Relaxed structures: In6GaP7

In In6GaP7, one P atom in 14 (site 2 of 4) was replaced by S or Se. All runs used one cell of 28 atoms, in which the atoms and the lattice relaxed.

In6GaP7 (P1), relaxed in r2SCAN:
28
Lattice="6.5249 -2.9205 -0.0023 5.2167 2.9204 9.1401 -6.5241 -8.7597 0.0014" pbc="T T T"
P 0.001 -11.006 -0.001
P 0.001 -5.166 -0.001
In -1.938 -6.668 0.678
In 4.586 -3.748 0.676
P 2.598 -8.134 1.303
P 2.598 -2.294 1.303
In 0.631 -9.592 2.024
In 0.63 -3.751 2.024
P -1.29 -8.054 2.73
P 5.235 -5.135 2.728
In 3.269 -6.681 3.286
In 3.268 -0.841 3.287
P 1.208 -5.318 3.964
P 7.733 -2.398 3.962
Ga -0.653 -6.68 4.571
Ga 5.871 -3.76 4.569
P 4.01 -8.239 5.174
P 4.01 -2.399 5.175
In 1.948 -3.761 5.853
In 8.472 -0.841 5.851
P 6.508 -5.135 6.41
P 6.508 0.705 6.41
In 4.586 -6.672 7.114
In 4.586 -0.832 7.115
P 2.621 -5.214 7.837
P 9.145 -2.294 7.835
In 0.631 -6.667 8.463
In 7.155 -3.748 8.461

In6GaP7 (P1), relaxed in PBEsol:
28
Lattice="6.4958 -2.9072 -0.0022 5.1934 2.9069 9.0979 -6.4945 -8.7186 0.0008" pbc="T T T"
P 0.002 -10.954 -0.001
P 0.001 -5.141 -0.001
In -1.928 -6.637 0.674
In 4.567 -3.731 0.672
P 2.587 -8.097 1.296
P 2.587 -2.284 1.297
In 0.629 -9.547 2.015
In 0.628 -3.734 2.015
P -1.284 -8.018 2.715
P 5.211 -5.112 2.713
In 3.255 -6.649 3.27
In 3.254 -0.836 3.271
P 1.206 -5.291 3.946
P 7.701 -2.386 3.944
Ga -0.65 -6.648 4.549
Ga 5.845 -3.742 4.547
P 3.991 -8.199 5.15
P 3.99 -2.386 5.15
In 1.939 -3.742 5.827
In 8.434 -0.837 5.825
P 6.48 -5.112 6.382
P 6.479 0.701 6.382
In 4.565 -6.641 7.08
In 4.564 -0.828 7.081
P 2.61 -5.19 7.8
P 9.105 -2.284 7.799
In 0.627 -6.637 8.424
In 7.122 -3.731 8.423

In6GaP7 (P1), relaxed in r2SCAN+rVV10:
28
Lattice="6.5021 -2.9105 -0.0024 5.1982 2.9102 9.1084 -6.5011 -8.7293 0.0015" pbc="T T T"
P 0.001 -10.966 -0.001
P 0.001 -5.146 -0.001
In -1.93 -6.645 0.675
In 4.572 -3.736 0.673
P 2.589 -8.106 1.298
P 2.589 -2.287 1.298
In 0.629 -9.558 2.019
In 0.628 -3.739 2.019
P -1.285 -8.026 2.721
P 5.217 -5.116 2.719
In 3.258 -6.657 3.274
In 3.257 -0.837 3.275
P 7.706 -2.391 3.95
P 1.204 -5.3 3.952
Ga -0.651 -6.656 4.555
Ga 5.85 -3.747 4.553
P 3.996 -8.211 5.155
P 3.996 -2.391 5.156
In 1.941 -3.747 5.833
In 8.442 -0.837 5.831
P 6.485 -5.116 6.387
P 6.485 0.704 6.387
In 4.57 -6.649 7.087
In 4.569 -0.829 7.088
P 2.612 -5.196 7.81
P 9.113 -2.287 7.808
In 0.627 -6.645 8.434
In 7.129 -3.736 8.432

S substituting for P (site 2 of 4) in In6GaP7 (P1), 1 in 14, relaxed in r2SCAN:
28
Lattice="6.5131 -2.8892 0.0186 5.2517 2.923 9.1869 -6.5965 -8.8544 0.0455" pbc="T T T"
P -0.049 -5.196 0.036
P -0.094 -11.083 0.069
In -1.976 -6.733 0.702
In 4.559 -3.736 0.708
P 2.545 -2.289 1.32
P 2.554 -8.151 1.358
In 0.576 -9.607 2.034
In 0.605 -3.794 2.067
P -1.363 -8.113 2.796
P 5.192 -5.132 2.769
In 3.239 -6.705 3.35
In 3.34 -0.891 3.281
P 1.163 -5.36 4.02
S 7.708 -2.384 4.014
Ga -0.684 -6.746 4.637
Ga 5.795 -3.818 4.651
P 3.966 -8.266 5.249
P 3.979 -2.393 5.242
In 1.93 -3.816 5.91
In 8.532 -0.768 5.945
P 6.514 0.715 6.438
P 6.48 -5.146 6.494
In 4.572 -6.72 7.215
In 4.613 -0.844 7.19
P 2.585 -5.269 7.909
P 9.136 -2.281 7.897
In 0.607 -6.749 8.54
In 7.156 -3.757 8.545

S substituting for P (site 2 of 4) in In6GaP7 (P1), 1 in 14, relaxed in PBEsol:
28
Lattice="6.4825 -2.8722 0.0236 5.2372 2.9128 9.154 -6.5688 -8.8099 0.0356" pbc="T T T"
P -0.052 -5.169 0.037
P -0.097 -11.023 0.059
In -1.967 -6.703 0.694
In 4.537 -3.713 0.704
P 2.531 -2.275 1.313
P 2.542 -8.111 1.359
In 0.567 -9.56 2.021
In 0.604 -3.775 2.057
P -1.357 -8.068 2.781
P 5.171 -5.101 2.755
In 3.228 -6.665 3.337
In 3.325 -0.884 3.267
P 1.163 -5.327 4.002
S 7.679 -2.363 4.001
Ga -0.675 -6.709 4.616
Ga 5.775 -3.788 4.63
P 3.949 -8.218 5.228
P 3.962 -2.372 5.226
In 1.928 -3.793 5.885
In 8.498 -0.763 5.93
P 6.489 0.714 6.42
P 6.458 -5.112 6.471
In 4.555 -6.678 7.181
In 4.599 -0.838 7.165
P 2.578 -5.236 7.875
P 9.099 -2.269 7.877
In 0.611 -6.712 8.499
In 7.127 -3.739 8.52

S substituting for P (site 2 of 4) in In6GaP7 (P1), 1 in 14, relaxed in r2SCAN+rVV10:
28
Lattice="6.4785 -2.8809 0.011 5.2088 2.9047 9.1369 -6.5596 -8.8243 0.0629" pbc="T T T"
P -0.048 -5.179 0.042
P -0.093 -11.046 0.078
In -1.962 -6.713 0.712
In 4.534 -3.726 0.698
P 2.528 -2.283 1.31
P 2.54 -8.128 1.353
In 0.574 -9.579 2.036
In 0.6 -3.782 2.067
P -1.358 -8.091 2.795
P 5.159 -5.117 2.751
In 3.219 -6.684 3.334
In 3.315 -0.889 3.264
P 1.151 -5.348 4.008
S 7.658 -2.386 3.986
Ga -0.687 -6.726 4.629
Ga 5.757 -3.811 4.624
P 3.936 -8.245 5.223
P 3.951 -2.389 5.213
In 1.913 -3.804 5.888
In 8.476 -0.772 5.904
P 6.468 0.706 6.4
P 6.435 -5.135 6.458
In 4.539 -6.707 7.181
In 4.578 -0.847 7.156
P 9.073 -2.282 7.847
P 2.562 -5.259 7.875
In 0.592 -6.731 8.509
In 7.105 -3.755 8.501

Se substituting for P (site 2 of 4) in In6GaP7 (P1), 1 in 14, relaxed in r2SCAN:
28
Lattice="6.5297 -2.8914 0.0208 5.2735 2.9374 9.2189 -6.6253 -8.8883 0.0435" pbc="T T T"
P -0.056 -5.206 0.036
P -0.118 -11.12 0.063
In -1.989 -6.748 0.693
In 4.573 -3.756 0.72
P 2.561 -8.155 1.341
P 2.554 -2.307 1.317
In 0.562 -9.588 1.977
In 0.607 -3.809 2.076
P -1.368 -8.121 2.795
P 5.191 -5.165 2.783
In 3.42 -0.936 3.268
In 3.23 -6.731 3.358
P 1.159 -5.376 4.035
Se 7.739 -2.379 4.025
Ga -0.687 -6.767 4.654
Ga 5.751 -3.88 4.694
P 3.98 -8.275 5.267
P 3.978 -2.41 5.275
In 1.921 -3.832 5.933
In 8.581 -0.714 6.021
P 6.487 -5.169 6.538
P 6.531 0.74 6.475
In 4.572 -6.739 7.244
In 4.637 -0.844 7.211
P 2.583 -5.281 7.938
P 9.177 -2.278 7.934
In 0.602 -6.761 8.579
In 7.178 -3.742 8.565

Se substituting for P (site 2 of 4) in In6GaP7 (P1), 1 in 14, relaxed in PBEsol:
28
Lattice="6.5013 -2.8773 0.0233 5.2539 2.9226 9.1771 -6.5948 -8.8413 0.0392" pbc="T T T"
P -0.055 -5.178 0.036
P -0.116 -11.062 0.059
In -1.978 -6.715 0.687
In 4.553 -3.736 0.717
P 2.553 -8.115 1.337
P 2.542 -2.296 1.309
In 0.559 -9.539 1.967
In 0.607 -3.789 2.066
P -1.36 -8.077 2.778
P 5.171 -5.139 2.766
In 3.219 -6.695 3.342
In 3.404 -0.93 3.252
P 1.16 -5.345 4.014
Se 7.708 -2.366 4.008
Ga -0.68 -6.731 4.632
Ga 5.731 -3.857 4.672
P 3.965 -8.23 5.242
P 3.96 -2.394 5.253
In 1.917 -3.812 5.905
In 8.545 -0.712 5.997
P 6.504 0.734 6.449
P 6.464 -5.143 6.512
In 4.556 -6.703 7.208
In 4.619 -0.84 7.179
P 2.577 -5.254 7.9
P 9.14 -2.269 7.903
In 0.605 -6.725 8.536
In 7.149 -3.725 8.53

Se substituting for P (site 2 of 4) in In6GaP7 (P1), 1 in 14, relaxed in r2SCAN+rVV10:
28
Lattice="6.4932 -2.883 0.0122 5.2265 2.9164 9.1639 -6.5865 -8.8582 0.0654" pbc="T T T"
P -0.054 -5.188 0.043
P -0.118 -11.084 0.077
In -1.973 -6.727 0.704
In 4.546 -3.746 0.712
P 2.548 -8.131 1.335
P 2.535 -2.302 1.306
In 0.56 -9.558 1.981
In 0.602 -3.797 2.077
P -1.365 -8.099 2.795
P 5.155 -5.152 2.764
In 3.393 -0.934 3.249
In 3.207 -6.712 3.343
P 1.146 -5.366 4.023
Se 7.684 -2.381 3.994
Ga -0.691 -6.748 4.646
Ga 5.709 -3.876 4.667
P 3.948 -8.257 5.241
P 3.946 -2.408 5.244
In 1.903 -3.823 5.91
In 8.521 -0.718 5.976
P 6.481 0.729 6.432
P 6.438 -5.162 6.501
In 4.535 -6.729 7.21
In 4.6 -0.849 7.174
P 2.557 -5.275 7.903
P 9.111 -2.281 7.879
In 0.585 -6.746 8.548
In 7.124 -3.74 8.516
